Computed properties of Sr3Rh2S7 (I4/mmm)

Sr3Rh2S7 was modelled from Sr3Ir2S7 (C2/m; itself made from Sr3Ir2O7 by substitution) by replacing Ir by Rh.

The DFT code relaxed the cell in PBEsol, with the DFT code's soft PAW datasets, plane waves to 420 eV, Gaussian smearing of 0.1 eV. That geometry also served for r2SCAN. A copy was also relaxed with the machine-learned potential PET-OMat-S.

Computing times, on virtual CPUs of a shared Intel Xeon (Granite Rapids) server
Method | k-points | One run
PBEsol | 7×7×3 | 45 s on 1 CPU
r2SCAN | 7×7×3 | 3.1 min on 2 CPUs
PET-OMat-S | n/a | under 1 s on 1 CPU
One run is the wall time to compute the 12-atom cell from scratch, at fixed geometry with those k-points, plus any analysis of its bands, orbitals and charges, which differs between methods.

A machine-learned potential finds that this structure, once disturbed, distorts and gains at least 125 meV per atom. The density of states is a broadened average over interpolated bands, and can be 20% or more from the value at the Fermi level itself. The formation energy's elemental references include the S8 molecule.

The crystal is tetragonal (I4/mmm). Its primitive cell in POSCAR format:
Sr3Rh2S7
1.0
3.1629 -3.163 -0.0187
3.1629 3.163 -0.0187
-3.0897 0 12.3898
S Sr Rh
7 3 2
Direct
0.7964 0.7964 0.5928
0.2036 0.2036 0.4072
0 0 0
0.4135 0.9135 0.8271
0.9135 0.4135 0.8271
0.5865 0.0865 0.1729
0.0865 0.5865 0.1729
0.5 0.5 0
0.3244 0.3244 0.6487
0.6756 0.6756 0.3513
0.8879 0.8879 0.7759
0.1121 0.1121 0.2241

At 0 K, PET-OMat-S finds it unstable, with imaginary vibration at the zone centre (down to 128i cm⁻¹).

Formation energy (eV/atom): PBEsol gives −1.128, PET-OMat-S gives −1.018
Volume per atom (Å³): PBEsol gives 20.63, PET-OMat-S gives 21.78
Density of states within 0.4 eV of E_F (states/eV per atom): PBEsol gives 0.52, r2SCAN gives 0.47

It has no band gap in PBEsol, and the states at the Fermi level are mainly S p and Rh d.